Trigonal CsKZn2P2 from first principles

This crystal was modelled from CsNaZn2P2 (P-3m1) by replacing Na by K.

r2SCAN: meta-GGA DFT (VASP), gave the structure
HSE06: hybrid DFT (VASP), at the r2SCAN geometry

Computing times, on virtual CPUs of a shared AMD EPYC server
Method | k-points | One run
r2SCAN (VASP) | 7×7×3 | not given
SCAN (GPAW) | 7×7×3 | 5.6 min on 6 CPUs
mTASK (VASP) | 7×7×3 | not given
HSE06 (VASP) | 4×4×2 | not given
RS-DDH (VASP) | 4×4×2 | not given
One run is the wall time to compute the 6-atom cell from scratch, at fixed geometry with those k-points, plus any analysis of its bands, orbitals and charges, which differs between methods. One run of RS-DDH (VASP) leaves out the run for its permittivity.

The formation energy's elemental references include orthorhombic P. For the thermal conductivity, force constants were fitted to randomly displaced supercells, with k-meshes of their own, for the phonons' Boltzmann equation with three-phonon, four-phonon and isotope scattering. The crystal is perfect, ordered and at its 0 K volume, and conduction and scattering by electrons are left out. With r2SCAN or PBEsol, half of about 90 measured crystals came within a fifth and nine in ten within a factor of 2, not counting the softest and most anharmonic, for which no value is given. Where no program gave Born charges under r2SCAN, PBEsol's were used, which in eleven tests changed a value by up to 4%. A random alloy can conduct several times less than an ordered one, and tens of times less if its masses differ widely. A learned potential lacks long-range dipole forces, and is typically 10 to 25% from DFT.

The crystal is trigonal (P-3m1). Its primitive cell in POSCAR format:
CsKZn2P2
1.0
4.0769 0 0
-2.0384 3.5307 0
0 0 10.9242
K P Zn Cs
1 2 2 1
Direct
0 0 0.5
0.3333 0.6667 0.7325
0.6667 0.3333 0.2675
0.3333 0.6667 0.268
0.6667 0.3333 0.732
0 0 0

Method | Band gap (eV) | Formation energy (eV/atom) | Volume per atom (Å³) | Mean lattice thermal conductivity at 300 K (W/(m K))
r2SCAN | 0.87 | −0.556 | 26.21 | 3.60
HSE06 | 1.32 | n/a | n/a | n/a

In r2SCAN the gap is indirect; the valence edge is mainly P p; the conduction edge is mainly Zn p and Cs d. mTASK in the program VASP disagrees on the band gap, giving 2.08 eV. The machine-learned potential PET-OMat-S disagrees on the mean lattice thermal conductivity at 300 K, giving 2.16 W/(m K).

At 0 K, PBEsol in the program VASP finds no imaginary vibration at the zone centre.